Relaxed structures: LuScS2Br2

In a sheet of LuScS2Br2, one Br atom in 12 (next to 2 Lu) was replaced by Se, Te or I. All runs used one cell of 36 atoms, in which the atoms and the in-plane lattice relaxed.

A sheet of LuScS2Br2, relaxed in HSE06:
36
Lattice="11.5866 0 0 0 10.3673 0 0 0 18.97" pbc="T T F"
Br 1.931 0 6.486
Br 5.793 0 6.486
Br 9.655 0 6.486
Br 1.931 5.184 6.486
Br 5.793 5.184 6.486
Br 9.655 5.184 6.486
Lu 0 0 8.453
Lu 3.862 0 8.453
Lu 7.724 0 8.453
Lu 0 5.184 8.453
Lu 3.862 5.184 8.453
Lu 7.724 5.184 8.453
S 0 2.592 8.906
S 3.862 2.592 8.906
S 7.724 2.592 8.906
S 0 7.775 8.906
S 3.862 7.775 8.906
S 7.724 7.775 8.906
S 1.931 0 10.298
S 5.793 0 10.298
S 9.655 0 10.298
S 1.931 5.184 10.298
S 5.793 5.184 10.298
S 9.655 5.184 10.298
Sc 1.931 2.592 10.63
Sc 5.793 2.592 10.63
Sc 9.655 2.592 10.63
Sc 1.931 7.775 10.63
Sc 5.793 7.775 10.63
Sc 9.655 7.775 10.63
Br 0 2.592 12.475
Br 3.862 2.592 12.475
Br 7.724 2.592 12.475
Br 0 7.775 12.475
Br 3.862 7.775 12.475
Br 7.724 7.775 12.475

A sheet of LuScS2Br2, relaxed in PBEsol:
36
Lattice="11.3985 0 0 0 10.2822 0 0 0 18.97" pbc="T T F"
Br 1.9 0 6.533
Br 5.699 0 6.533
Br 9.499 0 6.533
Br 1.9 5.141 6.533
Br 5.699 5.141 6.533
Br 9.499 5.141 6.533
Lu 0 0 8.489
Lu 3.8 0 8.489
Lu 7.599 0 8.489
Lu 0 5.141 8.489
Lu 3.8 5.141 8.489
Lu 7.599 5.141 8.489
S 0 2.571 8.867
S 3.8 2.571 8.867
S 7.599 2.571 8.867
S 0 7.712 8.867
S 3.8 7.712 8.867
S 7.599 7.712 8.867
S 1.9 0 10.325
S 5.699 0 10.325
S 9.499 0 10.325
S 1.9 5.141 10.325
S 5.699 5.141 10.325
S 9.499 5.141 10.325
Sc 1.9 2.571 10.595
Sc 5.699 2.571 10.595
Sc 9.499 2.571 10.595
Sc 1.9 7.712 10.595
Sc 5.699 7.712 10.595
Sc 9.499 7.712 10.595
Br 0 2.571 12.439
Br 3.8 2.571 12.439
Br 7.599 2.571 12.439
Br 0 7.712 12.439
Br 3.8 7.712 12.439
Br 7.599 7.712 12.439

Se substituting for Br (next to 2 Lu) in a sheet of LuScS2Br2, 1 in 12, spin-polarized, relaxed in HSE06:
36
Lattice="11.6006 0 0 0 10.3678 0 0 0 18.97" pbc="T T F"
Se 1.933 0 6.426
Br 5.813 0 6.509
Br 9.655 0 6.509
Br 1.933 5.184 6.48
Br 5.799 5.184 6.484
Br 9.669 5.184 6.484
Lu 7.734 5.184 8.448
Lu 3.869 0 8.473
Lu 7.734 0 8.467
Lu 11.598 0 8.473
Lu 0.001 5.184 8.451
Lu 3.866 5.184 8.451
S 0.009 2.591 8.896
S 3.857 2.591 8.896
S 7.734 2.594 8.907
S 0.009 7.777 8.896
S 3.857 7.777 8.896
S 7.734 7.774 8.907
S 1.933 0 10.331
S 5.808 0 10.322
S 9.659 0 10.322
S 1.933 5.184 10.293
S 5.798 5.184 10.289
S 9.67 5.184 10.289
Sc 1.933 2.588 10.633
Sc 5.801 2.591 10.626
Sc 9.666 2.591 10.626
Sc 1.933 7.78 10.633
Sc 5.801 7.777 10.626
Sc 9.666 7.777 10.626
Br 3.87 2.608 12.47
Br 7.734 2.612 12.469
Br 11.597 2.608 12.47
Br 3.87 7.76 12.47
Br 7.734 7.756 12.469
Br 11.597 7.76 12.47

Se substituting for Br (next to 2 Lu) in a sheet of LuScS2Br2, 1 in 12, spin-polarized, relaxed in PBEsol:
36
Lattice="11.4116 0 0 0 10.2807 0 0 0 18.97" pbc="T T F"
Se 1.902 0 6.533
Br 1.902 5.14 6.519
Br 5.703 5.14 6.523
Br 9.513 5.14 6.523
Br 5.712 0 6.565
Br 9.504 0 6.565
Lu 0.002 0 8.526
Lu 3.802 0 8.526
Lu 7.608 0 8.499
Lu 0.004 5.14 8.479
Lu 3.8 5.14 8.479
Lu 7.608 5.14 8.473
S 0.016 2.569 8.852
S 3.787 2.569 8.852
S 7.608 2.572 8.862
S 0.016 7.712 8.852
S 3.787 7.712 8.852
S 7.608 7.709 8.862
S 1.902 5.14 10.316
S 5.701 5.14 10.305
S 9.515 5.14 10.305
S 1.902 0 10.386
S 5.719 0 10.357
S 9.496 0 10.357
Sc 1.902 2.566 10.603
Sc 5.707 2.567 10.583
Sc 9.508 2.567 10.583
Sc 1.902 7.714 10.603
Sc 5.707 7.714 10.583
Sc 9.508 7.714 10.583
Br 3.813 2.595 12.433
Br 7.608 2.603 12.426
Br 11.402 2.595 12.433
Br 3.813 7.686 12.433
Br 7.608 7.678 12.426
Br 11.402 7.686 12.433

Se substituting for Br (next to 2 Lu) in a sheet of LuScS2Br2, 1 in 12, spin-polarized, relaxed in r2SCAN:
36
Lattice="11.5747 0 0 0 10.3601 0 0 0 18.97" pbc="T T F"
Se 1.929 0 6.467
Br 5.801 0 6.534
Br 9.632 0 6.534
Br 1.929 5.18 6.498
Br 5.786 5.18 6.503
Br 9.647 5.18 6.503
Lu -0.001 0 8.49
Lu 3.859 0 8.49
Lu 7.717 0 8.483
Lu 0.002 5.18 8.461
Lu 3.856 5.18 8.461
Lu 7.717 5.18 8.459
S 0.011 2.588 8.869
S 3.848 2.588 8.869
S 7.717 2.592 8.882
S 0.011 7.772 8.869
S 3.848 7.772 8.869
S 7.717 7.768 8.882
S 1.929 0 10.346
S 5.796 0 10.335
S 9.637 0 10.335
S 1.929 5.18 10.298
S 5.783 5.18 10.294
S 9.65 5.18 10.294
Sc 1.929 2.586 10.621
Sc 5.789 2.588 10.613
Sc 9.644 2.588 10.613
Sc 1.929 7.774 10.621
Sc 5.789 7.772 10.613
Sc 9.644 7.772 10.613
Br 3.862 2.611 12.462
Br 7.717 2.616 12.462
Br 11.571 2.611 12.462
Br 3.862 7.749 12.462
Br 7.717 7.744 12.462
Br 11.571 7.749 12.462

Te substituting for Br (next to 2 Lu) in a sheet of LuScS2Br2, 1 in 12, spin-polarized, relaxed in HSE06:
36
Lattice="11.6282 0 0 0 10.3663 0 0 0 18.97" pbc="T T F"
Te 1.938 0 6.155
Br 5.86 0 6.521
Br 9.645 0 6.521
Br 1.938 5.183 6.491
Br 5.816 5.183 6.498
Br 9.688 5.183 6.498
Lu 3.901 0 8.469
Lu 7.752 0 8.495
Lu 11.604 0 8.469
Lu 3.877 5.183 8.461
Lu 7.752 5.183 8.465
Lu 11.627 5.183 8.461
S 0.002 2.591 8.904
S 3.874 2.591 8.904
S 7.752 2.595 8.926
S 0.002 7.775 8.904
S 3.874 7.775 8.904
S 7.752 7.772 8.926
S 1.938 0 10.295
S 5.816 0 10.334
S 9.688 0 10.334
S 1.938 5.183 10.295
S 5.81 5.183 10.301
S 9.694 5.183 10.301
Sc 1.938 2.586 10.627
Sc 5.814 2.592 10.639
Sc 9.691 2.592 10.639
Sc 1.938 7.781 10.627
Sc 5.814 7.774 10.639
Sc 9.691 7.774 10.639
Br 0.005 2.599 12.472
Br 3.871 2.599 12.472
Br 7.752 2.61 12.48
Br 0.005 7.767 12.472
Br 3.871 7.767 12.472
Br 7.752 7.756 12.48

Te substituting for Br (next to 2 Lu) in a sheet of LuScS2Br2, 1 in 12, spin-polarized, relaxed in PBEsol:
36
Lattice="11.4404 0 0 0 10.2817 0 0 0 18.97" pbc="T T F"
Te 1.907 0 6.249
Br 1.907 5.141 6.532
Br 5.721 5.141 6.539
Br 9.533 5.141 6.539
Br 5.76 0 6.575
Br 9.494 0 6.575
Lu 3.837 0 8.521
Lu 7.627 0 8.529
Lu 11.416 0 8.521
Lu 0 5.141 8.49
Lu 3.813 5.141 8.49
Lu 7.627 5.141 8.492
S 0.006 2.57 8.86
S 3.807 2.57 8.86
S 7.627 2.573 8.881
S 0.006 7.712 8.86
S 3.807 7.712 8.86
S 7.627 7.708 8.881
S 1.907 0 10.341
S 1.907 5.141 10.319
S 5.715 5.141 10.32
S 9.539 5.141 10.32
S 5.727 0 10.369
S 9.527 0 10.369
Sc 1.907 2.566 10.595
Sc 5.72 2.571 10.598
Sc 9.534 2.571 10.598
Sc 1.907 7.716 10.595
Sc 5.72 7.711 10.598
Sc 9.534 7.711 10.598
Br 0.002 2.585 12.434
Br 3.812 2.585 12.434
Br 7.627 2.599 12.439
Br 0.002 7.697 12.434
Br 3.812 7.697 12.434
Br 7.627 7.683 12.439

Te substituting for Br (next to 2 Lu) in a sheet of LuScS2Br2, 1 in 12, spin-polarized, relaxed in r2SCAN:
36
Lattice="11.6037 0 0 0 10.3586 0 0 0 18.97" pbc="T T F"
Te 1.934 0 6.186
Br 5.85 0 6.545
Br 9.622 0 6.545
Br 1.934 5.179 6.51
Br 5.804 5.179 6.518
Br 9.667 5.179 6.518
Lu 3.893 0 8.485
Lu 7.736 0 8.511
Lu 11.579 0 8.485
Lu -0.001 5.179 8.471
Lu 3.869 5.179 8.471
Lu 7.736 5.179 8.476
S 0.002 2.589 8.877
S 3.866 2.589 8.877
S 7.736 2.593 8.901
S 0.002 7.77 8.877
S 3.866 7.77 8.877
S 7.736 7.766 8.901
S 1.934 0 10.306
S 5.804 0 10.346
S 9.667 0 10.346
S 1.934 5.179 10.301
S 5.797 5.179 10.307
S 9.675 5.179 10.307
Sc 1.934 2.584 10.615
Sc 5.802 2.59 10.627
Sc 9.67 2.59 10.627
Sc 1.934 7.775 10.615
Sc 5.802 7.768 10.627
Sc 9.67 7.768 10.627
Br 0.005 2.599 12.465
Br 3.863 2.599 12.465
Br 7.736 2.612 12.474
Br 7.736 7.747 12.474
Br 0.005 7.76 12.465
Br 3.863 7.76 12.465

I substituting for Br (next to 2 Lu) in a sheet of LuScS2Br2, 1 in 12, relaxed in HSE06:
36
Lattice="11.6142 0 0 0 10.3658 0 0 0 18.97" pbc="T T F"
I 1.936 0 6.214
Br 5.84 0 6.5
Br 9.646 0 6.5
Br 1.936 5.183 6.496
Br 5.811 5.183 6.499
Br 9.674 5.183 6.499
Lu 3.896 0 8.454
Lu 7.743 0 8.481
Lu 11.59 0 8.454
Lu 3.873 5.183 8.459
Lu 7.743 5.183 8.468
Lu 11.613 5.183 8.459
S 3.878 2.592 8.913
S 7.743 2.593 8.925
S 11.608 2.592 8.913
S 3.878 7.774 8.913
S 7.743 7.773 8.925
S 11.608 7.774 8.913
S 1.936 0 10.265
S 5.804 0 10.314
S 9.681 0 10.314
S 1.936 5.183 10.299
S 5.805 5.183 10.308
S 9.681 5.183 10.308
Sc 1.936 2.59 10.624
Sc 5.806 2.594 10.642
Sc 9.68 2.594 10.642
Sc 1.936 7.776 10.624
Sc 5.806 7.771 10.642
Sc 9.68 7.771 10.642
Br 0.008 2.585 12.476
Br 3.864 2.585 12.476
Br 7.743 2.593 12.485
Br 0.008 7.781 12.476
Br 3.864 7.781 12.476
Br 7.743 7.773 12.485

I substituting for Br (next to 2 Lu) in a sheet of LuScS2Br2, 1 in 12, relaxed in PBEsol:
36
Lattice="11.4257 0 0 0 10.2812 0 0 0 18.97" pbc="T T F"
I 1.904 0 6.27
Br 5.744 0 6.547
Br 9.49 0 6.547
Br 1.904 5.141 6.543
Br 5.717 5.141 6.545
Br 9.518 5.141 6.545
Lu 3.833 0 8.492
Lu 7.617 0 8.516
Lu 11.401 0 8.492
Lu -0.001 5.141 8.495
Lu 3.81 5.141 8.495
Lu 7.617 5.141 8.503
S 3.814 2.571 8.873
S 7.617 2.572 8.884
S 11.42 2.571 8.873
S 3.814 7.711 8.873
S 7.617 7.71 8.884
S 11.42 7.711 8.873
S 1.904 0 10.295
S 5.71 0 10.341
S 9.524 0 10.341
S 1.904 5.141 10.327
S 5.711 5.141 10.335
S 9.524 5.141 10.335
Sc 1.904 2.569 10.59
Sc 5.712 2.573 10.606
Sc 9.523 2.573 10.606
Sc 1.904 7.712 10.59
Sc 5.712 7.708 10.606
Sc 9.523 7.708 10.606
Br 0.007 2.564 12.44
Br 3.801 2.564 12.44
Br 7.617 2.572 12.449
Br 0.007 7.717 12.44
Br 3.801 7.717 12.44
Br 7.617 7.709 12.449

I substituting for Br (next to 2 Lu) in a sheet of LuScS2Br2, 1 in 12, relaxed in r2SCAN:
36
Lattice="11.5896 0 0 0 10.36 0 0 0 18.97" pbc="T T F"
I 1.932 0 6.232
Br 5.83 0 6.522
Br 9.623 0 6.522
Br 1.932 5.18 6.518
Br 5.799 5.18 6.521
Br 9.654 5.18 6.521
Lu 3.888 0 8.467
Lu 7.726 0 8.496
Lu 11.564 0 8.467
Lu 3.865 5.18 8.473
Lu 7.726 5.18 8.482
Lu 11.588 5.18 8.473
S 3.87 2.59 8.887
S 7.726 2.591 8.9
S 11.583 2.59 8.887
S 3.87 7.77 8.887
S 7.726 7.769 8.9
S 11.583 7.77 8.887
S 1.932 0 10.272
S 5.791 0 10.323
S 9.662 0 10.323
S 1.932 5.18 10.308
S 5.792 5.18 10.318
S 9.66 5.18 10.318
Sc 1.932 2.588 10.612
Sc 5.794 2.593 10.631
Sc 9.659 2.593 10.631
Sc 1.932 7.772 10.612
Sc 5.794 7.767 10.631
Sc 9.659 7.767 10.631
Br 0.008 2.583 12.47
Br 3.855 2.583 12.47
Br 7.726 2.591 12.479
Br 0.008 7.777 12.47
Br 3.855 7.777 12.47
Br 7.726 7.769 12.479
